Crystal record: LaAuGa3 (I-4m2)

LaAuGa3 was modelled from LaCuGa3 (I-4m2) by replacing Cu by Au.

How was it computed?
Structure relaxed by LDA in the program VASP. Relaxed separately: the machine-learned potential PET-MAD-S 1.6.

Computing times, on virtual CPUs of a shared server
Method | k-points | One run
LDA (VASP) | 9×9×9 | 1.9 min on 1 CPU
LAK (VASP) | 9×9×9 | 7.2 min on 2 CPUs
PET-MAD-S 1.6 | n/a | under 1 s on 1 CPU
One run is the wall time to compute the 5-atom cell from scratch, at fixed geometry with those k-points, plus any analysis of its bands, orbitals and charges, which differs between methods.

The density of states is a broadened average over interpolated bands, and can be 20% or more from the value at the Fermi level itself.

Where are the atoms?
The crystal is tetragonal (I-4m2). Its primitive cell in extended XYZ format, in Å:
5
Lattice="0 -4.2624 0 -4.2624 0 0 2.1312 -2.1312 -5.2928" pbc="T T T"
Au 0 -2.131 -2.646
Ga 0 -4.262 -4.076
Ga -2.131 -2.131 -1.217
Ga -2.131 -4.262 -2.646
La 0 0 0

What is known of its stability?
At 0 K, PET-MAD-S 1.6 finds no imaginary vibration in a supercell of 40 atoms.

What does the calculation predict?
Property | Method and value
Formation energy (eV/atom) | LDA gives −0.680, PET-MAD-S 1.6 gives −0.707
Volume per atom (Å³) | LDA gives 19.23, PET-MAD-S 1.6 gives 20.19
Bulk modulus (GPa) | PET-MAD-S 1.6 gives 81
Density of states at E_F (states/eV per atom) | LDA gives 0.26

It has no band gap in LDA.